Relaxed structures: Rb2MgIBr3

In Rb2MgIBr3 at 1.5 GPa, every Rb atom was replaced by Na, K or Cs. Each began in the structure of Rb2MgIBr3, and the atoms and the lattice relaxed at 1.5 GPa within its symmetry.

Rb2MgIBr3 (Immm), at 1.5 GPa, relaxed in r2SCAN (VASP):
{"group": "Immm", "cell": {"a": 5.218, "b": 5.588, "c": 16.798}, "sites": [["Br", "2b", 0, 0.5, 0.5], ["Br", "4i", 0, 0, 0.1588], ["I", "2d", 0, 0.5, 0], ["Mg", "2a", 0, 0, 0], ["Rb", "4i", 0, 0, 0.354]]}

Na2MgIBr3 (Immm), at 1.5 GPa, relaxed in r2SCAN (VASP):
{"group": "Immm", "cell": {"a": 5.161, "b": 5.678, "c": 14.545}, "sites": [["Br", "2b", 0, 0.5, 0.5], ["Br", "4i", 0, 0, 0.1774], ["I", "2d", 0, 0.5, 0], ["Mg", "2a", 0, 0, 0], ["Na", "4i", 0, 0, 0.3636]]}

Na2MgIBr3 (Immm), at 1.5 GPa, relaxed in PBEsol (VASP):
{"group": "Immm", "cell": {"a": 5.141, "b": 5.612, "c": 14.507}, "sites": [["Br", "2b", 0, 0.5, 0.5], ["Br", "4i", 0, 0, 0.1769], ["I", "2d", 0, 0.5, 0], ["Mg", "2a", 0, 0, 0], ["Na", "4i", 0, 0, 0.364]]}

Na2MgIBr3 (Immm), at 1.5 GPa, relaxed in HSE06 (VASP):
{"group": "Immm", "cell": {"a": 5.182, "b": 5.69, "c": 14.561}, "sites": [["Br", "2b", 0, 0.5, 0.5], ["Br", "4i", 0, 0, 0.1767], ["I", "2d", 0, 0.5, 0], ["Mg", "2a", 0, 0, 0], ["Na", "4i", 0, 0, 0.3636]]}

K2MgIBr3 (Immm), at 1.5 GPa, relaxed in r2SCAN (VASP):
{"group": "Immm", "cell": {"a": 5.187, "b": 5.586, "c": 16.158}, "sites": [["Br", "2b", 0, 0.5, 0.5], ["Br", "4i", 0, 0, 0.1637], ["I", "2d", 0, 0.5, 0], ["K", "4i", 0, 0, 0.3564], ["Mg", "2a", 0, 0, 0]]}

K2MgIBr3 (Immm), at 1.5 GPa, relaxed in PBEsol (VASP):
{"group": "Immm", "cell": {"a": 5.169, "b": 5.547, "c": 15.968}, "sites": [["Br", "2b", 0, 0.5, 0.5], ["Br", "4i", 0, 0, 0.1641], ["I", "2d", 0, 0.5, 0], ["K", "4i", 0, 0, 0.357], ["Mg", "2a", 0, 0, 0]]}

K2MgIBr3 (Immm), at 1.5 GPa, relaxed in HSE06 (VASP):
{"group": "Immm", "cell": {"a": 5.215, "b": 5.609, "c": 16.158}, "sites": [["Br", "2b", 0, 0.5, 0.5], ["Br", "4i", 0, 0, 0.163], ["I", "2d", 0, 0.5, 0], ["K", "4i", 0, 0, 0.3563], ["Mg", "2a", 0, 0, 0]]}

Cs2MgIBr3 (Immm), at 1.5 GPa, relaxed in r2SCAN (VASP):
{"group": "Immm", "cell": {"a": 5.279, "b": 5.624, "c": 17.537}, "sites": [["Br", "2b", 0, 0.5, 0.5], ["Br", "4i", 0, 0, 0.1526], ["Cs", "4i", 0, 0, 0.3513], ["I", "2d", 0, 0.5, 0], ["Mg", "2a", 0, 0, 0]]}

Cs2MgIBr3 (Immm), at 1.5 GPa, relaxed in PBEsol (VASP):
{"group": "Immm", "cell": {"a": 5.238, "b": 5.562, "c": 17.239}, "sites": [["Br", "2b", 0, 0.5, 0.5], ["Br", "4i", 0, 0, 0.1538], ["Cs", "4i", 0, 0, 0.3523], ["I", "2d", 0, 0.5, 0], ["Mg", "2a", 0, 0, 0]]}

Cs2MgIBr3 (Immm), at 1.5 GPa, relaxed in HSE06 (VASP):
{"group": "Immm", "cell": {"a": 5.301, "b": 5.642, "c": 17.489}, "sites": [["Br", "2b", 0, 0.5, 0.5], ["Br", "4i", 0, 0, 0.1523], ["Cs", "4i", 0, 0, 0.3516], ["I", "2d", 0, 0.5, 0], ["Mg", "2a", 0, 0, 0]]}
